Relaxed structures: Sc2GaAlN4

Hydrostatic pressure was applied to Sc2GaAlN4. The atoms and the lattice relaxed at each pressure.

Sc2GaAlN4 (C2/m), relaxed in r2SCAN+rVV10 (VASP):
{"group": "C2/m", "cell": {"a": 10.023, "b": 3.074, "c": 5.327, "beta": 100.27}, "sites": [["Al", "2c", 0, 0, 0.5], ["Ga", "2b", 0, 0.5, 0], ["N", "4i", 0.1159, 0.5, 0.3788], ["N", "4i", 0.1181, 0, 0.8655], ["Sc", "4i", 0.248, 0, 0.2496]]}

Sc2GaAlN4 (C2/m), relaxed in MS0 (VASP):
{"group": "C2/m", "cell": {"a": 10.047, "b": 3.085, "c": 5.342, "beta": 100.3}, "sites": [["Al", "2c", 0, 0, 0.5], ["Ga", "2b", 0, 0.5, 0], ["N", "4i", 0.1157, 0.5, 0.3789], ["N", "4i", 0.1184, 0, 0.8649], ["Sc", "4i", 0.2472, 0, 0.2493]]}

Sc2GaAlN4 (C2/m), at 2 GPa, relaxed in r2SCAN (VASP):
{"group": "C2/m", "cell": {"a": 10.012, "b": 3.071, "c": 5.32, "beta": 100.29}, "sites": [["Al", "2c", 0, 0, 0.5], ["Ga", "2b", 0, 0.5, 0], ["N", "4i", 0.1158, 0.5, 0.3788], ["N", "4i", 0.1181, 0, 0.8653], ["Sc", "4i", 0.2479, 0, 0.2496]]}

Sc2GaAlN4 (C2/m), at 2 GPa, relaxed in PBEsol (Quantum ESPRESSO):
{"group": "C2/m", "cell": {"a": 9.943, "b": 3.06, "c": 5.302, "beta": 100.32}, "sites": [["Al", "2c", 0, 0, 0.5], ["Ga", "2b", 0, 0.5, 0], ["N", "4i", 0.1169, 0.5, 0.379], ["N", "4i", 0.1192, 0, 0.8659], ["Sc", "4i", 0.2478, 0, 0.2495]]}

Sc2GaAlN4 (C2/m), at 2 GPa, relaxed in MS0 (VASP):
{"group": "C2/m", "cell": {"a": 10.019, "b": 3.076, "c": 5.328, "beta": 100.3}, "sites": [["Al", "2c", 0, 0, 0.5], ["Ga", "2b", 0, 0.5, 0], ["N", "4i", 0.1156, 0.5, 0.3789], ["N", "4i", 0.1183, 0, 0.8649], ["Sc", "4i", 0.2471, 0, 0.2493]]}

Sc2GaAlN4 (C2/m), at 4 GPa, relaxed in r2SCAN (VASP):
{"group": "C2/m", "cell": {"a": 9.984, "b": 3.062, "c": 5.305, "beta": 100.29}, "sites": [["Al", "2c", 0, 0, 0.5], ["Ga", "2b", 0, 0.5, 0], ["N", "4i", 0.1157, 0.5, 0.3788], ["N", "4i", 0.118, 0, 0.8653], ["Sc", "4i", 0.2479, 0, 0.2496]]}

Sc2GaAlN4 (C2/m), at 4 GPa, relaxed in PBEsol (Quantum ESPRESSO):
{"group": "C2/m", "cell": {"a": 9.914, "b": 3.052, "c": 5.287, "beta": 100.32}, "sites": [["Al", "2c", 0, 0, 0.5], ["Ga", "2b", 0, 0.5, 0], ["N", "4i", 0.1168, 0.5, 0.3791], ["N", "4i", 0.1191, 0, 0.8658], ["Sc", "4i", 0.2477, 0, 0.2494]]}

Sc2GaAlN4 (C2/m), at 4 GPa, relaxed in MS0 (VASP):
{"group": "C2/m", "cell": {"a": 9.992, "b": 3.067, "c": 5.314, "beta": 100.31}, "sites": [["Al", "2c", 0, 0, 0.5], ["Ga", "2b", 0, 0.5, 0], ["N", "4i", 0.1155, 0.5, 0.3789], ["N", "4i", 0.1182, 0, 0.8648], ["Sc", "4i", 0.2471, 0, 0.2492]]}

Sc2GaAlN4 (C2/m), at 8 GPa, relaxed in r2SCAN (VASP):
{"group": "C2/m", "cell": {"a": 9.932, "b": 3.047, "c": 5.278, "beta": 100.29}, "sites": [["Al", "2c", 0, 0, 0.5], ["Ga", "2b", 0, 0.5, 0], ["N", "4i", 0.1156, 0.5, 0.3788], ["N", "4i", 0.1179, 0, 0.8652], ["Sc", "4i", 0.2478, 0, 0.2495]]}

Sc2GaAlN4 (C2/m), at 8 GPa, relaxed in PBEsol (Quantum ESPRESSO):
{"group": "C2/m", "cell": {"a": 9.859, "b": 3.036, "c": 5.26, "beta": 100.32}, "sites": [["Al", "2c", 0, 0, 0.5], ["Ga", "2b", 0, 0.5, 0], ["N", "4i", 0.1167, 0.5, 0.3791], ["N", "4i", 0.119, 0, 0.8657], ["Sc", "4i", 0.2476, 0, 0.2494]]}

Sc2GaAlN4 (C2/m), at 8 GPa, relaxed in r2SCAN+rVV10 (VASP):
{"group": "C2/m", "cell": {"a": 9.915, "b": 3.041, "c": 5.271, "beta": 100.28}, "sites": [["Al", "2c", 0, 0, 0.5], ["Ga", "2b", 0, 0.5, 0], ["N", "4i", 0.1156, 0.5, 0.3788], ["N", "4i", 0.1179, 0, 0.8653], ["Sc", "4i", 0.2477, 0, 0.2495]]}

Sc2GaAlN4 (C2/m), at 8 GPa, relaxed in MS0 (VASP):
{"group": "C2/m", "cell": {"a": 9.941, "b": 3.051, "c": 5.287, "beta": 100.33}, "sites": [["Al", "2c", 0, 0, 0.5], ["Ga", "2b", 0, 0.5, 0], ["N", "4i", 0.1154, 0.5, 0.379], ["N", "4i", 0.1181, 0, 0.8647], ["Sc", "4i", 0.2471, 0, 0.2492]]}
